Crystal record: BaCa2CuSi2O8 (P-3m1)

This crystal was modelled from BaCa2MgSi2O8 (P-3m1) by replacing Mg by Cu.

Method
Structure relaxed by r2SCAN in the program VASP. Relaxed separately: the machine-learned potential SevenNet-0.

Computing times, on virtual CPUs of a shared Intel Xeon server
Method | k-points | One run
r2SCAN (VASP) | 7×7×5 | 3.6 min on 12 CPUs
MGGAC (VASP) | 7×7×5 | 5.1 min on 6 CPUs
HSE06 (VASP) | 4×4×3 | 51 min on 16 CPUs
SevenNet-0 | n/a | under 1 s on 1 CPU
One run is the wall time to compute the 14-atom cell from scratch, at fixed geometry with those k-points, plus any analysis of its bands, orbitals and charges, which differs between methods.

A machine-learned potential finds that this structure, once disturbed, distorts and gains at least 66 meV per atom. r2SCAN often misses the gap of magnetic compounds like this one. The density of states is a broadened average over interpolated bands, and can be 20% or more from the value at the Fermi level itself. The spins were started parallel, and another order may lie lower.

Structure
{"space_group": "P-3m1 (No. 164)", "abc_angstrom": [5.445, 5.445, 6.784], "angles": [90, 90, 120], "sites": [["O", "2d", 0.3333, 0.6667, 0.0166], ["O", "6i", 0.3511, 0.1756, 0.321], ["Cu", "1b", 0, 0, 0.5], ["Si", "2d", 0.6667, 0.3333, 0.2201], ["Ca", "2d", 0.3333, 0.6667, 0.348], ["Ba", "1a", 0, 0, 0]]}

Stability
At 0 K, SevenNet-0 finds it unstable, with imaginary vibration at the zone centre (down to 176i cm⁻¹).

Properties
Property | r2SCAN | SevenNet-0
Formation energy (eV/atom) | −2.868 | −2.612
Spin moment per atom (μB) | 0.07 | n/a
Volume per atom (Å³) | 12.44 | 12.87
Density of states within 0.4 eV of E_F (states/eV per atom) | 0.18 | n/a

It has no band gap in r2SCAN, and the states at the Fermi level are mainly Cu d.